Computed properties of CaLaBiTe (R3m)

CaLaBiTe was built from CaLaAsTe (R3m) by replacing As by Bi.

r2SCAN: meta-GGA DFT (VASP), gave the structure
HSE06: hybrid DFT (VASP), at the r2SCAN geometry
PBEsol: plane-wave DFT (VASP), relaxed for itself
PET-OMAD-S: machine-learned potential, relaxed for itself

Computing times, on virtual CPUs of a shared Intel Xeon server
Method | k-points | One run
r2SCAN (VASP) | 8×8×8 | 3.4 min on 1 CPU
PBEsol (VASP) | 8×8×8 | 98 s on 1 CPU
MVS (VASP) | 8×8×8 | 5.2 min on 2 CPUs
LAK (VASP) | 8×8×8 | 4.2 min on 1 CPU
HSE06 (VASP) | 4×4×4 | 4.5 min on 4 CPUs
Hartree-Fock (VASP) | 4×4×4 | 9.2 min on 4 CPUs
PET-OMAD-S | n/a | under 1 s on 1 CPU
One run is the wall time to compute the 4-atom cell from scratch, at fixed geometry with those k-points, plus any analysis of its bands, orbitals and charges, which differs between methods.

Spin-orbit coupling is left out of the properties listed below, though the crystal holds Bi and Te.

data_CaLaBiTe
_symmetry_space_group_name_H-M 'R3m'
_symmetry_Int_Tables_number 160
_cell_length_a 4.654
_cell_length_b 4.654
_cell_length_c 22.498
_cell_angle_alpha 90
_cell_angle_beta 90
_cell_angle_gamma 120
loop_
_atom_site_label
_atom_site_fract_x
_atom_site_fract_y
_atom_site_fract_z
Ca1 0 0 0.0051
Bi1 0 0 0.2578
Te1 0 0 0.756
La1 0 0 0.5107

Property | Method and value
Band gap (eV) | r2SCAN gives 0.60, HSE06 gives 0.71, PBEsol gives 0.13
Formation energy (eV/atom) | r2SCAN gives −1.559, PBEsol gives −1.295
Volume per atom (Å³) | r2SCAN gives 35.16, PBEsol gives 33.58, PET-OMAD-S gives 33.74
Bulk modulus (GPa) | PET-OMAD-S gives 34
Harmonic-mean electron mass (m_e) | r2SCAN gives 0.305
Harmonic-mean hole mass (m_e) | r2SCAN gives 0.42
Highest TO phonon at Γ (cm⁻¹) | PET-OMAD-S gives 156

In r2SCAN the gap is indirect; the conduction edge is mainly La d and Ca d. Hartree-Fock typically makes a semiconductor's gap 5.9 eV too wide. Hartree-Fock in the program VASP disagrees on the band gap, giving 5.29 eV.

At 0 K, LDA in the program GPAW finds no imaginary vibration at the zone centre.